Crystal record: AlGa3P2Sb2 (Pm)

This crystal was built from Ga2PSb (Pmn21; itself made from GaSb by substitution) by replacing 25% of the Ga by Al in an ordered pattern.

Method
VASP relaxed the cell in r2SCAN, with PBE PAW potentials (Al, P, Ga_d, Sb), a 450 eV cutoff, Gaussian smearing of 0.02 eV. That geometry also served for the hybrid HSE06 (VASP). A copy was also relaxed with PBEsol (VASP).

Computing times, on virtual CPUs of a shared Intel Xeon server
Method | k-points | One run
r2SCAN (VASP) | 6×4×4 | not given
PBEsol (VASP) | 6×4×4 | not given
SCAN (GPAW) | 6×4×4 | 5.7 min on 2 CPUs
HSE06 (VASP) | 3×2×2 | not given
HSE12 (VASP) | 3×2×2 | not given
One run is the wall time to compute the 8-atom cell from scratch, at fixed geometry with those k-points, plus any analysis of its bands, orbitals and charges, which differs between methods.

Spin-orbit coupling is left out of the properties listed below, though the crystal holds Sb. The formation energy's elemental references include orthorhombic P.

Properties
Band gap (eV): r2SCAN gives 0.22, HSE06 gives 0.64, PBEsol gives 0.00
Formation energy (eV/atom): r2SCAN gives −0.341, PBEsol gives −0.226
Volume per atom (Å³): r2SCAN gives 24.28, PBEsol gives 24.05
Bulk modulus (GPa): r2SCAN gives 68, PBEsol gives 65

The r2SCAN gap is so narrow that the bands may be crossed or inverted.

Stability
At 0 K, PBEsol finds no imaginary vibration at the zone centre. Its r2SCAN energy of mixing from Ga2PSb and Al2PSb in the Pmn21 structure is −14 meV/atom.

Structure
The crystal is monoclinic (Pm). Its primitive cell in JSON:
{"lattice_angstrom": [[4.0849, 0.0, 0.0], [0.0, 7.0925, -0.0088], [0.0, -0.0083, 6.7039]], "species": ["P", "P", "Al", "Ga", "Ga", "Ga", "Sb", "Sb"], "fractional": [[0.5, 0.93, 0.1195], [0.0, 0.0688, 0.619], [0.5, 0.9354, 0.4807], [0.0, 0.0672, 0.9806], [0.0, 0.3882, 0.5202], [0.5, 0.6105, 0.0192], [0.0, 0.4122, 0.1311], [0.5, 0.5877, 0.6302]]}